Monoclinic Gd2W3Si4 from first principles

The starting structure is that of Ho2Mo3Si4 (P21/c), with Ho replaced by Gd, and Mo replaced by W.

VASP relaxed the atoms and the lattice in PBE+U, with PBE PAW potentials (Si, Gd, W_sv), a 520 eV cutoff, Gaussian smearing of 0.1 eV, U = 6 eV on Gd f and 4×4×4 k-points along the computed cell's own vectors. The spins are collinear and spin–orbit coupling is left out, so no moment has an orbital part. An atom's moment is the part within a sphere round it, so the atoms' moments needn't add up to the cell's. In a test, a search of spin orders like the one below ended with antiparallel spins for three in four known antiferromagnets, and with parallel ones for seven in eight ferromagnets.

Computing times, on virtual CPUs of a shared Intel Xeon server
Method | k-points | Work | Runs | Total CPU time
PBE+U (VASP) | 4×4×4 | 1 cell of 18 atoms, relaxed | 5 | 15 h
A total includes any relaxation, mostly from another method's geometry, and further runs for band edges, spin states, other properties or references, whose cells and meshes can differ.

The PBE+U formation energy is against the pure elements, each relaxed by the same method, and has no fitted corrections. In a test on known compounds, such values lay typically 0.05 eV per atom from measured enthalpies, and over 0.18 in one case of ten. It doesn't show whether the crystal is stable against other compounds.

The crystal is monoclinic, P21/c (No. 14), with a = 6.871 Å, b = 6.949 Å, c = 6.822 Å, β = 109.0°. These and the sites are of the conventional cell, and the computed one has 18 atoms.

Element | Site | Position | Spin moment in PBE+U (μB)
Si | 4e | 0.0911, 0.9534, 0.3676 | −0.02
Si | 4e | 0.5050, 0.3678, 0.3732 | −0.01
Gd | 4e | 0.1888, 0.1691, 0.0611 | 6.90
W | 2d | 1/2, 0, 1/2 | −0.11
W | 4e | 0.7470, 0.1594, 0.2520 | −0.07

Property | Method and value
Net spin moment of the 18-atom cell | PBE+U gives 28.02 μB
Formation energy | PBE+U gives −0.477 eV/atom
Volume | PBE+U gives 17.11 Å³ per atom

In PBE+U the state given has parallel spins, and no gap or one of under 0.1 eV. Its spins started with sizes of 7 μB on Gd. The crystal was first relaxed from a start with parallel spins, and two other patterns of signs were then tried at that geometry. The first state is the one given. The nearest other had antiparallel spins that cancel, and lay 2 meV per atom of Gd above it. So small a difference leaves the true order open. The relaxation kept the symmetry of the atoms and their starting spins. Any distortions of under 0.02 Å were then averaged out.